Computed properties of MgAs2S6 (C2/m)

This crystal was built from MgV2O6 (C2/m) by replacing O by S, then replacing V by As.

PBEsol: plane-wave DFT (our DFT code), gave the structure
HSE06: hybrid DFT (VASP), at the PBEsol geometry
MACE-MPA-0: machine-learned potential, relaxed for itself
r2SCAN: meta-GGA DFT (our DFT code), relaxed for itself

Computing times, on virtual CPUs of a shared Intel Xeon server
Method | k-points | One run
PBEsol (our DFT code) | 6×6×3 | 51 s on 1 CPU
r2SCAN (our DFT code) | 6×6×3 | 52 s on 1 CPU
MS0 (VASP) | 6×6×3 | not given
HSE06 (VASP) | 4×4×2 | not given
MACE-MPA-0 | n/a | under 1 s on 1 CPU
One run is the wall time to compute the 9-atom cell from scratch, at fixed geometry with those k-points, plus any analysis of its bands, orbitals and charges, which differs between methods.

The cell's proportions changed by 34% as it relaxed. The formation energy's elemental references include the S8 molecule. A review of the runs doubts the band gap from HSE06 (VASP), as the k-points may have missed a band edge, or a crossing of bands.

Monoclinic, C2/m (No. 12), with a = 11.785 Å, b = 3.660 Å, c = 9.654 Å, β = 111.8°
S 4i (0.0131, 0, 0.732), 4i (0.2910, 0, 0.415), 4i (0.6574, 0, 0.058)
Mg 2a (0, 0, 0)
As 4i (0.1921, 0, 0.728)

Mg has 6 S at 2.52 to 2.64 Å; As has 4 S at 2.13 to 2.34 Å.

Band gap (eV): PBEsol gives 0.00, HSE06 gives 0.16, r2SCAN gives 0.00
Formation energy (eV/atom): PBEsol gives −0.188, MACE-MPA-0 gives −0.167, r2SCAN gives −0.273
Volume per atom (Å³): PBEsol gives 21.48, MACE-MPA-0 gives 23.32, r2SCAN gives 22.66
Bulk modulus (GPa): PBEsol gives 31, MACE-MPA-0 gives 16
Shear modulus (GPa): PBEsol gives 16, MACE-MPA-0 gives 11
Debye temperature from elasticity (K): PBEsol gives 273, MACE-MPA-0 gives 221
Highest TO phonon at Γ (cm⁻¹): PBEsol gives 407, MACE-MPA-0 gives 359, r2SCAN gives 446

It has no band gap in PBEsol.

At 0 K, PBEsol finds a vibration that is very soft or unstable.